AgCuHgGeS4 (I-4)

The starting structure is a calculated one from the Open Quantum Materials Database.

How was it computed?
VASP relaxed the cell in HSE06, with PBE PAW potentials (S, Cu, Ge_d, Ag, Hg), a 500 eV cutoff, Gaussian smearing of 0.02 eV, 25% exact exchange screened at 0.2 1/Å, and energies, forces and stresses corrected to twice the k-points along each axis by r2SCAN's change. A copy was also relaxed with r2SCAN (VASP) and the machine-learned potential PET-MAD-S 1.6.

Computing times, on virtual CPUs of a shared Intel Xeon server
Method | k-points | One run
HSE06 (VASP) | 3×3×3 | 4.6 min on 12 CPUs
r2SCAN (VASP) | 7×7×7 | 5.1 min on 8 CPUs
r2SCAN+D3(BJ) (VASP) | 7×7×7 | 8.7 min on 4 CPUs
sX-LDA (VASP) | 4×4×4 | 16 min on 16 CPUs
PET-MAD-S 1.6 | n/a | under 1 s on 1 CPU
One run is the wall time to compute the 8-atom cell from scratch, at fixed geometry with those k-points, plus any analysis of its bands, orbitals and charges, which differs between methods. Semilocal runs correct the energies, forces and stresses of HSE06 (VASP) for a coarse k-mesh, and a single run's time leaves them out.

Spin-orbit coupling is left out of the properties listed below, though the crystal holds Hg. The formation energy's elemental references include the S8 molecule. The HSE06 k-mesh is coarse, which can put its gap about 0.05 eV off.

What does the calculation predict?
Property | HSE06 | r2SCAN | PET-MAD-S 1.6
Band gap (eV) | 1.16 | 0.27 | n/a
Formation energy (eV/atom) | −0.341 | −0.337 | −0.356
Volume per atom (Å³) | 21.65 | 21.42 | 21.46
Bulk modulus (GPa) | n/a | n/a | 63

In HSE06 the valence edge is mainly S p and Cu d.

What is known of its stability?
At 0 K, PET-MAD-S 1.6 finds no imaginary vibration in a supercell of 64 atoms.

Where are the atoms?
data_AgCuHgGeS4
_symmetry_space_group_name_H-M 'I-4'
_symmetry_Int_Tables_number 82
_cell_length_a 5.609
_cell_length_b 5.609
_cell_length_c 11.009
_cell_angle_alpha 90
_cell_angle_beta 90
_cell_angle_gamma 90
loop_
_atom_site_label
_atom_site_fract_x
_atom_site_fract_y
_atom_site_fract_z
S1 0.2067 0.2602 0.3734
Cu1 0 0 0.5
Ge1 0 0.5 0.25
Ag1 0 0 0
Hg1 0.5 0 0.25

Cu has 4 S at 2.33 Å; Ag has 4 S at 2.54 Å; Hg has 4 S at 2.59 Å.